Relaxed structures: MoPt3

Biaxial strain was applied to MoPt3 in the (100) plane. Positive strain is tensile. The atoms and the rest of the lattice relaxed, so that the only stress is the imposed one.

MoPt3 (Pmmn), relaxed in LDA (VASP):
{"group": "Pmmn", "origin": 2, "cell": {"a": 4.518, "b": 5.439, "c": 4.808}, "sites": [["Mo", "2a", 0.25, 0.25, 0.1619], ["Pt", "2b", 0.25, 0.75, 0.1497], ["Pt", "4e", 0.25, 0.5006, 0.6622]]}

MoPt3 (Pmmn), relaxed in OFR2 (VASP):
{"group": "Pmmn", "origin": 2, "cell": {"a": 4.549, "b": 5.466, "c": 4.838}, "sites": [["Mo", "2a", 0.25, 0.25, 0.1616], ["Pt", "2b", 0.25, 0.75, 0.1486], ["Pt", "4e", 0.25, 0.5006, 0.662]]}

MoPt3 (Pmmn), -1.6% biaxial strain in the (100) plane, relaxed in r2SCAN (our DFT code):
{"group": "Pmmn", "origin": 2, "cell": {"a": 4.629, "b": 5.393, "c": 4.778}, "sites": [["Mo", "2a", 0.25, 0.25, 0.1604], ["Pt", "2b", 0.25, 0.75, 0.1518], ["Pt", "4e", 0.25, 0.5006, 0.6626]]}

MoPt3 (Pmmn), -1.6% biaxial strain in the (100) plane, relaxed in PBEsol (our DFT code):
{"group": "Pmmn", "origin": 2, "cell": {"a": 4.596, "b": 5.375, "c": 4.749}, "sites": [["Mo", "2a", 0.25, 0.25, 0.1613], ["Pt", "2b", 0.25, 0.75, 0.1528], ["Pt", "4e", 0.25, 0.5006, 0.663]]}

MoPt3 (Pmmn), -0.8% biaxial strain in the (100) plane, relaxed in r2SCAN (our DFT code):
{"group": "Pmmn", "origin": 2, "cell": {"a": 4.598, "b": 5.437, "c": 4.816}, "sites": [["Mo", "2a", 0.25, 0.25, 0.1607], ["Pt", "2b", 0.25, 0.75, 0.15], ["Pt", "4e", 0.25, 0.5006, 0.6622]]}

MoPt3 (Pmmn), -0.8% biaxial strain in the (100) plane, relaxed in PBEsol (our DFT code):
{"group": "Pmmn", "origin": 2, "cell": {"a": 4.566, "b": 5.419, "c": 4.788}, "sites": [["Mo", "2a", 0.25, 0.25, 0.1615], ["Pt", "2b", 0.25, 0.75, 0.1513], ["Pt", "4e", 0.25, 0.5006, 0.6627]]}

MoPt3 (Pmmn), +0.8% biaxial strain in the (100) plane, relaxed in r2SCAN (our DFT code):
{"group": "Pmmn", "origin": 2, "cell": {"a": 4.538, "b": 5.525, "c": 4.894}, "sites": [["Mo", "2a", 0.25, 0.25, 0.1617], ["Pt", "2b", 0.25, 0.75, 0.1462], ["Pt", "4e", 0.25, 0.5005, 0.6616]]}

MoPt3 (Pmmn), +0.8% biaxial strain in the (100) plane, relaxed in PBEsol (our DFT code):
{"group": "Pmmn", "origin": 2, "cell": {"a": 4.508, "b": 5.506, "c": 4.865}, "sites": [["Mo", "2a", 0.25, 0.25, 0.1624], ["Pt", "2b", 0.25, 0.75, 0.1479], ["Pt", "4e", 0.25, 0.5006, 0.662]]}

MoPt3 (Pmmn), +1.6% biaxial strain in the (100) plane, relaxed in r2SCAN (our DFT code):
{"group": "Pmmn", "origin": 2, "cell": {"a": 4.509, "b": 5.569, "c": 4.933}, "sites": [["Mo", "2a", 0.25, 0.25, 0.1625], ["Pt", "2b", 0.25, 0.75, 0.1442], ["Pt", "4e", 0.25, 0.5004, 0.6613]]}

MoPt3 (Pmmn), +1.6% biaxial strain in the (100) plane, relaxed in PBEsol (our DFT code):
{"group": "Pmmn", "origin": 2, "cell": {"a": 4.479, "b": 5.55, "c": 4.904}, "sites": [["Mo", "2a", 0.25, 0.25, 0.163], ["Pt", "2b", 0.25, 0.75, 0.1461], ["Pt", "4e", 0.25, 0.5005, 0.6617]]}

MoPt3 (Pmmn), +1.6% biaxial strain in the (100) plane, relaxed in LDA (VASP):
{"group": "Pmmn", "origin": 2, "cell": {"a": 4.458, "b": 5.526, "c": 4.885}, "sites": [["Mo", "2a", 0.25, 0.25, 0.1631], ["Pt", "2b", 0.25, 0.75, 0.1461], ["Pt", "4e", 0.25, 0.5004, 0.6616]]}

MoPt3 (Pmmn), +1.6% biaxial strain in the (100) plane, relaxed in OFR2 (VASP):
{"group": "Pmmn", "origin": 2, "cell": {"a": 4.489, "b": 5.553, "c": 4.915}, "sites": [["Mo", "2a", 0.25, 0.25, 0.1629], ["Pt", "2b", 0.25, 0.75, 0.1448], ["Pt", "4e", 0.25, 0.5004, 0.6614]]}

MoPt3 (Pmmn), +1.6% biaxial strain in the (100) plane, relaxed in r2SCAN+SOC (our DFT code):
{"group": "Pmmn", "origin": 2, "cell": {"a": 4.504, "b": 5.574, "c": 4.927}, "sites": [["Mo", "2a", 0.25, 0.25, 0.1629], ["Pt", "2b", 0.25, 0.75, 0.145], ["Pt", "4e", 0.25, 0.5001, 0.6616]]}

MoPt3 (Pmmn), +1.6% biaxial strain in the (100) plane, relaxed in HSE06 (our DFT code):
{"group": "Pmmn", "origin": 2, "cell": {"a": 4.494, "b": 5.532, "c": 4.916}, "sites": [["Mo", "2a", 0.25, 0.25, 0.1608], ["Pt", "2b", 0.25, 0.75, 0.1433], ["Pt", "4e", 0.25, 0.5001, 0.661]]}

MoPt3 (Pmmn), +1.6% biaxial strain in the (100) plane, relaxed in HISS (our DFT code):
{"group": "Pmmn", "origin": 2, "cell": {"a": 4.483, "b": 5.51, "c": 4.9}, "sites": [["Mo", "2a", 0.25, 0.25, 0.1598], ["Pt", "2b", 0.25, 0.75, 0.143], ["Pt", "4e", 0.25, 0.0002, 0.6606]]}

MoPt3 (Pmmn), +1.6% biaxial strain in the (100) plane, other dimensions held, relaxed in r2SCAN (our DFT code):
{"group": "Pmmn", "origin": 2, "cell": {"a": 4.568, "b": 5.569, "c": 4.933}, "sites": [["Mo", "2a", 0.25, 0.25, 0.1617], ["Pt", "2b", 0.25, 0.75, 0.1447], ["Pt", "4e", 0.25, 0.5005, 0.6616]]}

MoPt3 (Pmmn), +1.6% biaxial strain in the (100) plane, other dimensions held, relaxed in PBEsol (our DFT code):
{"group": "Pmmn", "origin": 2, "cell": {"a": 4.537, "b": 5.55, "c": 4.904}, "sites": [["Mo", "2a", 0.25, 0.25, 0.1624], ["Pt", "2b", 0.25, 0.75, 0.1467], ["Pt", "4e", 0.25, 0.5006, 0.6621]]}
